Relaxed structures: Au2O3

In Au2O3, every O atom was replaced by S or Se. Each began in the structure of Au2O3, and the atoms and the lattice relaxed within its symmetry.

Au2S3 (Fdd2), relaxed in PBE (VASP):
{"group": "Fdd2", "cell": {"a": 11.697, "b": 14.408, "c": 5.105}, "sites": [["Au", "16b", 0.1158, 0.2954, 0.0009], ["S", "8a", 0, 0, 0.4302], ["S", "16b", 0.0018, 0.1657, 0.8805]]}
